Orthorhombic MgCdHfO4 from first principles

This crystal was derived from MgZnHfO4 (Imma) by replacing Zn by Cd.

The geometry is from r2SCAN (VASP, 520 eV cutoff) under symmetry constraints. Single-point runs followed with G0W0@r2SCAN (VASP) and the hybrid HSE06 (VASP). Values from the machine-learned potential MACE-MPA-0 follow a separate relaxation.

Computing times, on virtual CPUs of a shared Intel Xeon server
Method | k-points | One run
r2SCAN (VASP) | 7×7×7 | 3.9 min on 16 CPUs
HSE06 (VASP) | 6×6×6 | 82 min on 16 CPUs
G0W0@r2SCAN (VASP) | 3×3×3 | 20 min on 16 CPUs
evGW@r2SCAN (VASP) | 2×2×2 | 8.6 min on 16 CPUs
MACE-MPA-0 | n/a | under 1 s on 1 CPU
One run is the wall time to compute the 14-atom cell from scratch, at fixed geometry with those k-points, plus any analysis of its bands, orbitals and charges, which differs between methods. HSE06 (VASP) takes its exact exchange from every second k-point along each axis.

The G0W0@r2SCAN gap is rough, as its basis and k-mesh aren't fully converged.

The crystal is orthorhombic, Imma (No. 74), with a = 6.222 Å, b = 6.406 Å, c = 8.977 Å. Its sites are O 8h (0, 0.033, 0.228), 8i (0.217, 1/4, 0.008); Mg 4c (1/4, 1/4, 1/4); Cd 4e (0, 1/4, 0.639); Hf 4a (0, 0, 0). Hf has 6 O at 2.06 to 2.10 Å; Mg has 6 O at 2.10 to 2.18 Å; Cd has 4 O at 2.17 to 2.20 Å.

Property | Method and value
Band gap (eV) | r2SCAN gives 3.27, G0W0@r2SCAN gives 4.48, HSE06 gives 4.31
Formation energy (eV/atom) | r2SCAN gives −2.879, MACE-MPA-0 gives −2.716
Volume per atom (Å³) | r2SCAN gives 12.78, MACE-MPA-0 gives 13.16
Bulk modulus (GPa) | MACE-MPA-0 gives 128
Harmonic-mean electron mass (m_e) | r2SCAN gives 0.351
Harmonic-mean hole mass (m_e) | r2SCAN gives 1.03

In r2SCAN the gap is direct; the valence edge is mainly O p; the conduction edge is mainly Cd s and O s. evGW@r2SCAN tends to overestimate gaps. The self-consistent evGW@r2SCAN in the program VASP gives a band gap of 4.95 eV.

At 0 K, MACE-MPA-0 finds no imaginary vibration at the zone centre.